Zn2CdHgAs8 (C222)

This crystal was modelled from CdAs2 (I4122) by making a 1 + 1 superlattice of Cd and Zn (001) planes, then replacing 50% of the Cd by Hg in an ordered pattern.

The geometry is from r2SCAN (VASP, 450 eV cutoff) under symmetry constraints. Values from PBEsol (VASP), the machine-learned potential PET-OMAD-S and SOGGA (VASP) follow a separate relaxation.

Computing times, on virtual CPUs of a shared AMD EPYC server
Method | k-points | One run
r2SCAN (VASP) | 8×4×4 | not given
r2SCAN (GPAW) | 8×4×4 | 21 min on 8 CPUs
PBEsol (VASP) | 8×4×4 | not given
SOGGA (VASP) | 8×4×4 | not given
r2SCAN+D3(BJ) (VASP) | 8×4×4 | not given
HSE06 (VASP) | 8×4×4 | not given
sX-LDA (VASP) | 8×4×4 | not given
PET-OMAD-S | n/a | under 1 s on 1 CPU
One run is the wall time to compute the 12-atom cell from scratch, at fixed geometry with those k-points, plus any analysis of its bands, orbitals and charges, which differs between methods. HSE06 (VASP) takes its exact exchange from every second k-point along each axis. sX-LDA (VASP) takes its exact exchange from every second k-point along each axis.

Spin-orbit coupling is left out of the properties listed below, though the crystal holds Hg. SOGGA is a GGA for solids, which keeps the gradient expansion to second order. SOGGA typically makes a semiconductor's gap 1.2 eV too narrow.

The crystal is orthorhombic (C222). Its primitive cell in extended XYZ format, in Å:
12
Lattice="0 0 -4.563 0.2058 7.8705 0 7.8705 0.2058 0" pbc="T T T"
As 5.993 0.609 -1.664
As 2.148 4.423 -3.945
As 3.635 5.916 -0.617
As 7.485 2.096 -2.9
As 2.084 7.467 -1.664
As 5.928 3.653 -3.945
As 4.442 2.16 -0.617
As 0.591 5.98 -2.9
Zn 0 0 -4.553
Zn 4.038 4.038 -2.291
Hg 3.935 0.103 -3.422
Cd 0.103 3.935 -1.141

Zn has 4 As at 2.54 to 2.55 Å; Cd has 4 As at 2.74 Å; Hg has 4 As at 2.75 Å.

Band gap (eV): r2SCAN gives 0.27, PBEsol gives 0.00, SOGGA gives 0.06
Formation energy (eV/atom): r2SCAN gives −0.102, PBEsol gives −0.019, PET-OMAD-S gives −0.022, SOGGA gives 0.002
Volume per atom (Å³): r2SCAN gives 23.54, PBEsol gives 22.85, PET-OMAD-S gives 22.86, SOGGA gives 22.40

The r2SCAN gap is so narrow that the bands may be crossed or inverted.

At 0 K, PBEsol finds a vibration that is very soft or unstable.